Computed properties of Hf2Ti3N4 (P-3m1)

Hf2Ti3N4 was modelled from Hf2Zr3N4 (P-3m1) by replacing Zr by Ti.

Structure relaxed by r2SCAN in our DFT code. Relaxed separately: PBEsol (our DFT code).

Computing times, on virtual CPUs of a shared AMD EPYC server
Method | k-points | One run
r2SCAN (our DFT code) | 12×12×3 | 46 s on 1 CPU
r2SCAN (GPAW) | 12×12×3 | not given
PBEsol (our DFT code) | 12×12×3 | 29 s on 1 CPU
r2SCAN+SOC (our DFT code) | 12×12×3 | 98 s on 1 CPU
OFR2 (VASP) | 12×12×3 | not given
HSE06 (our DFT code) | 11×11×3 | 51 s on 6 CPUs
PBEsol+DMFT (w2dynamics) | 16×16×4 | not given
One run is the wall time to compute the 9-atom cell from scratch, at fixed geometry with those k-points, plus any analysis of its bands, orbitals and charges, which differs between methods. DMFT's k-points and times are for primitive cells, which can have fewer atoms, and one run covers its bands and all the iterations of its loop.

The resistivity is only the part that phonons cause in a perfect, ordered crystal, by the Boltzmann equation with harmonic phonons and no thermal expansion. In tests, half of 74 compounds measured 1.1 to 2 times r2SCAN's value, or 1.2 to 2.1 times PBEsol's, in part from their defects. A quarter measured more, carbides often several times as much, and a few about a third less than was computed. Spin-orbit coupling is left out, and can matter with Hf: in tests with Ta, W, Re, Ir and Pt, leaving it out put the resistivity 4 to 36% low. The mean over directions is the inverse of the mean conductivity, and is near a polycrystal's value.

data_Hf2Ti3N4
_symmetry_space_group_name_H-M 'P-3m1'
_symmetry_Int_Tables_number 164
_cell_length_a 3.098
_cell_length_b 3.098
_cell_length_c 12.419
_cell_angle_alpha 90
_cell_angle_beta 90
_cell_angle_gamma 120
loop_
_atom_site_label
_atom_site_fract_x
_atom_site_fract_y
_atom_site_fract_z
N1 0 0 0.3107
N2 0.6667 0.3333 0.0977
Ti1 0 0 0
Ti2 0.6667 0.3333 0.4053
Hf1 0.3333 0.6667 0.2046

At 0 K, PBEsol finds no imaginary vibration in a supercell of 450 atoms.

Formation energy (eV/atom): r2SCAN gives −1.737, PBEsol gives −1.715
Volume per atom (Å³): r2SCAN gives 11.47, PBEsol gives 11.25
Resistivity from phonons at 300 K (mean over directions), in μΩ cm: PBEsol gives 42.0
Bulk modulus (GPa): PBEsol gives 241

It has no band gap in r2SCAN, and the states at the Fermi level are mainly Ti d. It has none in HSE06 either. Dynamical mean-field theory (PBEsol+DMFT in w2dynamics; U = 4.6 eV and J = 0.57 eV on Ti d; a static U of 6 eV on N p) describes the paramagnet at 600 K. Such results depend on U and J, and some true Mott insulators stay metals. The paramagnet is a Fermi liquid. It has a mass enhancement of 1.2 and no large unscreened d moment.